Relaxed structures: In2GaN3

The amount of Pb in In2GaN3 was varied, by putting it in place of one In atom (site 4 of 4) in cells of 36 and 12 atoms. In each cell the atoms and the lattice relaxed.

In2GaN3 (P3m1), relaxed in LDA (SIESTA):
{"group": "P3m1", "cell": {"a": 3.4, "c": 16.683}, "sites": [["Ga", "1a", 0, 0, 0.5025], ["Ga", "1a", 0, 0, 0.8271], ["In", "1a", 0, 0, 0.1659], ["In", "1b", "1/3", "2/3", 0.3414], ["In", "1b", "1/3", "2/3", 0.6658], ["In", "1b", "1/3", "2/3", 0.9903], ["N", "1a", 0, 0, 0.0376], ["N", "1a", 0, 0, 0.3875], ["N", "1a", 0, 0, 0.712], ["N", "1b", "1/3", "2/3", 0.2131], ["N", "1b", "1/3", "2/3", 0.5362], ["N", "1b", "1/3", "2/3", 0.8607]]}

Pb substituting for In (site 4 of 4) in In2GaN3 (P3m1), 8.33% Pb, relaxed in PBE (VASP):
{"group": "P31m", "cell": {"a": 6.01, "c": 17.058}, "sites": [["Ga", "3c", 0, 0.3326, 0.1729], ["Ga", "3c", 0, 0.3349, 0.4947], ["In", "1a", 0, 0, 0.0092], ["In", "1a", 0, 0, 0.333], ["In", "2b", "1/3", "2/3", 0.0109], ["In", "2b", "1/3", "2/3", 0.3319], ["In", "2b", "1/3", "2/3", 0.66], ["In", "3c", 0, 0.338, 0.8367], ["N", "1a", 0, 0, 0.1388], ["N", "1a", 0, 0, 0.4631], ["N", "1a", 0, 0, 0.7937], ["N", "2b", "1/3", "2/3", 0.1399], ["N", "2b", "1/3", "2/3", 0.4617], ["N", "2b", "1/3", "2/3", 0.7875], ["N", "3c", 0, 0.3326, 0.2876], ["N", "3c", 0, 0.3348, 0.964], ["N", "3c", 0, 0.3414, 0.6102], ["Pb", "1a", 0, 0, 0.6604]]}

Pb substituting for In (site 4 of 4) in In2GaN3 (P3m1), 8.33% Pb, relaxed in LDA (SIESTA):
{"group": "P31m", "cell": {"a": 5.904, "c": 16.815}, "sites": [["Ga", "3c", 0, 0.3323, 0.1729], ["Ga", "3c", 0, 0.3353, 0.4938], ["In", "1a", 0, 0, 0.0099], ["In", "1a", 0, 0, 0.3334], ["In", "2b", "1/3", "2/3", 0.012], ["In", "2b", "1/3", "2/3", 0.3319], ["In", "2b", "1/3", "2/3", 0.6599], ["In", "3c", 0, 0.3388, 0.8373], ["N", "1a", 0, 0, 0.1391], ["N", "1a", 0, 0, 0.4631], ["N", "1a", 0, 0, 0.7946], ["N", "2b", "1/3", "2/3", 0.1406], ["N", "2b", "1/3", "2/3", 0.4612], ["N", "2b", "1/3", "2/3", 0.787], ["N", "3c", 0, 0.3322, 0.2874], ["N", "3c", 0, 0.3352, 0.9643], ["N", "3c", 0, 0.3437, 0.6091], ["Pb", "1a", 0, 0, 0.6604]]}

Pb substituting for In (site 4 of 4) in In2GaN3 (P3m1), 25% Pb, relaxed in PBE (VASP):
12
Lattice="3.4816 0 0 -1.7408 -3.0151 0 0 0 -17.3861" pbc="T T T"
In 0 -2.01 -17.149
N 0 -2.01 -14.94
Ga 0 0 -14.38
N 0 0 -12.422
In 0 -2.01 -11.672
N 0 -2.01 -9.456
Ga 0 0 -8.906
N 0 0 -6.935
Pb 0 -2.01 -5.886
N 0 -2.01 -3.493
In 0 0 -2.717
N 0 0 -0.534

Pb substituting for In (site 4 of 4) in In2GaN3 (P3m1), 25% Pb, relaxed in r2SCAN (VASP):
12
Lattice="3.4449 0 0 -1.7225 -2.9834 0 0 0 -17.2376" pbc="T T T"
In 0 -1.989 -16.997
N 0 -1.989 -14.807
Ga 0 0 -14.256
N 0 0 -12.318
In 0 -1.989 -11.573
N 0 -1.989 -9.377
Ga 0 0 -8.835
N 0 0 -6.886
Pb 0 -1.989 -5.839
N 0 -1.989 -3.461
In 0 0 -2.69
N 0 0 -0.525

Pb substituting for In (site 4 of 4) in In2GaN3 (P3m1), 25% Pb, relaxed in LDA (SIESTA):
12
Lattice="3.4212 0 0 -1.7106 -2.9629 0 0 0 -17.1581" pbc="T T T"
In 0 -1.975 -16.905
N 0 -1.975 -14.734
Ga 0 0 -14.193
N 0 0 -12.265
In 0 -1.975 -11.522
N 0 -1.975 -9.345
Ga 0 0 -8.814
N 0 0 -6.874
Pb 0 -1.975 -5.803
N 0 -1.975 -3.435
In 0 0 -2.663
N 0 0 -0.515
